Magnetic moments of Sr2Cu2VO5 (Immm)

The starting structure is that of Sr2Cu3O5 (Immm), with the Cu on one of its sites replaced by V.

Method
VASP relaxed the atoms and the lattice in PBE+U, with PBE PAW potentials (O, V_pv, Cu, Sr_sv), a 520 eV cutoff, Gaussian smearing of 0.05 eV, U = 3.25 eV on V d and 4×4×4 k-points along the computed cell's own vectors. r2SCAN was run once at that geometry, with no U, from the same starting spins. The spins are collinear and spin–orbit coupling is left out, so no moment has an orbital part. An atom's moment is the part within a sphere round it, so the atoms' moments needn't add up to the cell's. In a test, such moments on V to Ni lay typically 0.2 to 0.4 μB from measured ordered moments. In a test, a search of spin orders like the one below ended with antiparallel spins for three in four known antiferromagnets, and with parallel ones for seven in eight ferromagnets.

Computing times, on virtual CPUs of a shared Intel Xeon server
Method | k-points | Work | Runs | Total CPU time
PBE+U (VASP) | 4×4×4 | 1 cell of 20 atoms, relaxed | 14 | 6.9 h
r2SCAN (VASP) | 4×4×4 | 1 cell of 20 atoms, fixed geometry | 1 | 90 min
A total includes any relaxation, mostly from another method's geometry, and further runs for band edges, spin states, other properties or references, whose cells and meshes can differ.

A machine-learned potential finds that the relaxed structure, once disturbed, distorts and gains about 101 meV per atom or more. In a metal, r2SCAN tends to overstate moments. The PBE+U formation energy is against the pure elements, each relaxed by the same method but with no U on V. It includes the fitted corrections of Wang et al. (2021) that the Materials Project uses: −0.687 eV for each O and −1.700 eV for each V. In a test on known compounds, such values lay typically 0.05 eV per atom from measured enthalpies, and over 0.18 in one case of ten. It doesn't show whether the crystal is stable against other compounds.

Structure
The crystal is orthorhombic (Immm). Its 20-atom cell in POSCAR format:
Sr2Cu2VO5
1.0
3.4641 -4.0104 0
3.4641 4.0104 0
-1.7321 2.0052 9.6242
O V Cu Sr
10 2 4 4
Direct
0.0969 0 0.1938
0.9031 0 0.8062
0.75 0.25 0
0.5375 0.25 0.575
0.4625 0.75 0.425
0.5969 0.5 0.1938
0.4031 0.5 0.8062
0.25 0.75 0
0.0375 0.75 0.575
0.9625 0.25 0.425
0 0 0
0.5 0.5 0
0.7843 0 0.5686
0.2157 0 0.4314
0.2843 0.5 0.5686
0.7157 0.5 0.4314
0.3855 0 0.7709
0.6145 0 0.2291
0.8855 0.5 0.7709
0.1145 0.5 0.2291

Spin moments in μB, in the same order of atoms:
PBE+U: 0.08 0.08 0.00 0.06 0.06 −0.06 −0.06 0.00 0.06 0.06 −1.63 1.64 0.18 0.18 0.14 0.14 0.00 0.00 0.00 0.00
r2SCAN: 0.08 0.08 0.00 0.00 0.00 −0.08 −0.08 0.00 0.00 0.00 −1.47 1.47 0.24 0.24 −0.23 −0.23 0.00 0.00 0.00 0.00

Results
Property | Method and value
Net spin moment of the 20-atom cell | PBE+U gives 0.98 μB, r2SCAN gives 0.04 μB
Formation energy | PBE+U gives −2.027 eV/atom
Volume | PBE+U gives 13.37 Å³ per atom

In PBE+U the state given has antiparallel spins that don't cancel, and no gap or one of under 0.1 eV. Its spins started with sizes of 3 μB on V. The cell was doubled to hold this order. The crystal was first relaxed from a start with parallel spins, and two other patterns of signs were then tried at that geometry. The lower lay 197 meV per atom of V below the first state, so it was relaxed in its turn and is the one given. The first had parallel spins, with a net moment of 3.74 μB for this cell. An order that wasn't tried may lie lower. The relaxation kept the symmetry of the atoms and their starting spins. Any distortions of under 0.02 Å were then averaged out. r2SCAN reached another spin state than PBE+U did.